Relaxed structures: LuBO3

In LuBO3, every Lu atom was replaced by Sc, Ti, V or In. Each began in the structure of LuBO3, and the atoms and the lattice relaxed within its symmetry.

LuBO3 (R-3c), relaxed in MS2 (GPAW):
{"group": "R-3c", "cell": {"a": 4.912, "c": 16.124}, "sites": [["B", "6a", 0, 0, 0.25], ["Lu", "6b", 0, 0, 0], ["O", "18e", 0, 0.2807, 0.25]]}

LuBO3 (R-3c), relaxed in AM05 (SIESTA):
{"group": "R-3c", "cell": {"a": 4.916, "c": 16.138}, "sites": [["B", "6a", 0, 0, 0.25], ["Lu", "6b", 0, 0, 0], ["O", "18e", 0, 0.2825, 0.75]]}

TiBO3 (R-3c), spin-polarized, relaxed in PBEsol (GPAW):
{"group": "R-3c", "cell": {"a": 4.663, "c": 14.744}, "sites": [["B", "6a", 0, 0, 0.25], ["O", "18e", 0, 0.2968, 0.75], ["Ti", "6b", 0, 0, 0]]}

TiBO3 (R-3c), spin-polarized, relaxed in AM05 (SIESTA):
{"group": "R-3c", "cell": {"a": 4.666, "c": 14.694}, "sites": [["B", "6a", 0, 0, 0.25], ["O", "18e", 0, 0.2978, 0.75], ["Ti", "6b", 0, 0, 0]]}

VBO3 (R-3c), spin-polarized, relaxed in PBEsol (GPAW):
{"group": "R-3c", "cell": {"a": 4.609, "c": 14.428}, "sites": [["B", "6a", 0, 0, 0.25], ["O", "18e", 0, 0.3003, 0.25], ["V", "6b", 0, 0, 0]]}

VBO3 (R-3c), spin-polarized, relaxed in AM05 (SIESTA):
{"group": "R-3c", "cell": {"a": 4.609, "c": 14.321}, "sites": [["B", "6a", 0, 0, 0.25], ["O", "18e", 0, 0.3015, 0.25], ["V", "6b", 0, 0, 0]]}

InBO3 (R-3c), relaxed in MS2 (GPAW):
{"group": "R-3c", "cell": {"a": 4.84, "c": 15.516}, "sites": [["B", "6a", 0, 0, 0.25], ["In", "6b", 0, 0, 0], ["O", "18e", 0, 0.2846, 0.25]]}

TiBO3 (R-3c), held on the lattice of LuBO3, spin-polarized, relaxed in PBEsol (GPAW):
{"group": "R-3c", "cell": {"a": 4.915, "c": 16.081}, "sites": [["B", "6a", 0, 0, 0.25], ["O", "18e", 0, 0.2878, 0.25], ["Ti", "6b", 0, 0, 0]]}

TiBO3 (R-3c), held on the lattice of LuBO3, spin-polarized, relaxed in AM05 (SIESTA):
{"group": "R-3c", "cell": {"a": 4.916, "c": 16.136}, "sites": [["B", "6a", 0, 0, 0.25], ["O", "18e", 0, 0.2892, 0.25], ["Ti", "6b", 0, 0, 0]]}
